Relaxed structures: TaNbO5

One point defect at a time was put into TaNbO5: O vacancy (next to 2 Nb); Nb vacancy; Ta interstitial. The perfect cell has 28 atoms. Its lattice was held, and the atoms relaxed.

A neutral O vacancy (next to 2 Nb) in TaNbO5 (Pm), 28-atom cell, spin-polarized, relaxed in LDA (VASP):
27
Lattice="0 -7.6707 0 1.9667 -3.8354 6.4608 -7.6346 3.8354 0.0503" pbc="T T T"
O -0.945 -3.737 0.808
O -0.945 -0.098 0.808
O -4.78 -3.87 0.886
O -4.78 0.035 0.886
O -2.753 -5.753 1.182
O -6.75 -1.918 1.22
Ta -6.67 -3.834 1.406
Ta -2.865 -3.835 1.354
O -2.89 -1.918 1.378
Ta -6.67 -0.001 1.406
Ta -2.865 -0.001 1.354
O -6.681 1.918 1.635
O -2.847 -7.598 3.24
O -2.847 -3.908 3.24
O 0.986 -7.429 3.286
O 0.986 -4.077 3.286
O 1.061 -9.588 5.042
Nb 1.009 -7.762 5.129
Nb -2.82 -7.668 5.136
Nb -2.82 -3.838 5.136
Nb 1.009 -3.744 5.129
O -2.669 -1.918 5.129
O -2.99 -5.753 5.24
O -0.871 -7.512 5.608
O -0.871 -3.994 5.608
O -4.755 -3.627 5.688
O -4.755 -0.208 5.688

A neutral Ta interstitial in TaNbO5 (Pm), 28-atom cell, spin-polarized, relaxed in LDA (VASP):
29
Lattice="0 -7.6707 0 1.9667 -3.8354 6.4608 -7.6346 3.8354 0.0503" pbc="T T T"
O -4.756 -3.969 0.664
O -4.756 0.134 0.664
O -0.907 -3.824 0.996
O -0.907 -0.011 0.996
Ta -2.86 -3.872 1.305
Ta -2.86 0.037 1.305
O -6.573 1.918 1.298
Ta -6.613 -3.853 1.427
Ta -6.613 0.018 1.427
O -2.755 -5.753 1.549
O -3.003 -1.918 1.675
O -5.933 -1.918 1.9
O -3.728 -3.777 3.122
O -3.728 -0.058 3.122
O 0.879 -7.798 3.262
O 0.879 -3.708 3.262
Ta -4.408 -1.918 3.473
O -2.682 -1.918 4.608
O -2.715 -5.753 4.719
O -5.822 -1.918 4.783
Nb 1.006 -7.739 5.143
Nb -2.909 -7.605 5.088
Nb -2.909 -3.901 5.088
Nb 1.006 -3.767 5.143
O 0.818 -9.588 5.265
O -0.874 -7.52 5.757
O -4.753 -7.342 5.797
O -4.753 -4.164 5.797
O -0.874 -3.986 5.757
